InGeI2Br (Cm)

InGeI2Br was derived from InSnI3 (C2/m) by replacing 33.3% of the I by Br in an ordered pattern, then replacing Sn by Ge.

Method
We optimised the atoms and lattice with plane-wave r2SCAN in our DFT code, keeping the symmetry. We then ran the hybrid HSE06 (VASP) on the result. For comparison we relaxed it with PBEsol (our DFT code) and r2SCAN+rVV10+SOC (our DFT code).

Computing times, on virtual CPUs of a shared AMD EPYC server
Method | k-points | One run
r2SCAN (our DFT code) | 6×6×2 | 2.1 min on 1 CPU
PBEsol (our DFT code) | 6×6×2 | 78 s on 1 CPU
v2-sregTM (VASP) | 6×6×2 | not given
r2SCAN+rVV10+SOC (our DFT code) | 6×6×2 | 82 s on 4 CPUs
B1WC (VASP) | 4×4×1 | not given
HSE06 (VASP) | 4×4×1 | not given
One run is the wall time to compute the 10-atom cell from scratch, at fixed geometry with those k-points, plus any analysis of its bands, orbitals and charges, which differs between methods.

The formation energy's elemental references include the Br2 molecule and the I2 molecule.

Structure
The crystal is monoclinic (Cm). Its primitive cell in extended XYZ format, in Å:
10
Lattice="7.3466 -2.1683 0.1038 7.3466 2.1683 0.1038 -3.0989 0 11.5168" pbc="T T T"
In -1.035 0 4.207
In 12.605 0 7.666
Ge 3.012 0 2.098
Ge 8.518 0 9.692
Br -0.641 0 10.131
Br 3.773 0 4.49
I 12.303 0 1.417
I 7.902 0 6.975
I 3.268 0 9.332
I 8.267 0 2.613

Properties
Property | r2SCAN | HSE06 | PBEsol | r2SCAN+rVV10+SOC
Band gap (eV) | 1.75 | 2.06 | 1.28 | 1.49
Formation energy (eV/atom) | −0.590 | n/a | −0.588 | −0.659
Volume per atom (Å³) | 36.83 | n/a | 34.18 | 34.82
Bulk modulus (GPa) | n/a | n/a | 14 | n/a
Harmonic-mean electron mass (m_e) | 0.438 | n/a | 0.340 | n/a
Harmonic-mean hole mass (m_e) | 0.65 | n/a | 0.53 | n/a

In r2SCAN the valence edge is mainly I p and In s.

Stability
At 0 K, r2SCAN finds it unstable, with imaginary vibration at the zone centre (down to 65i cm⁻¹).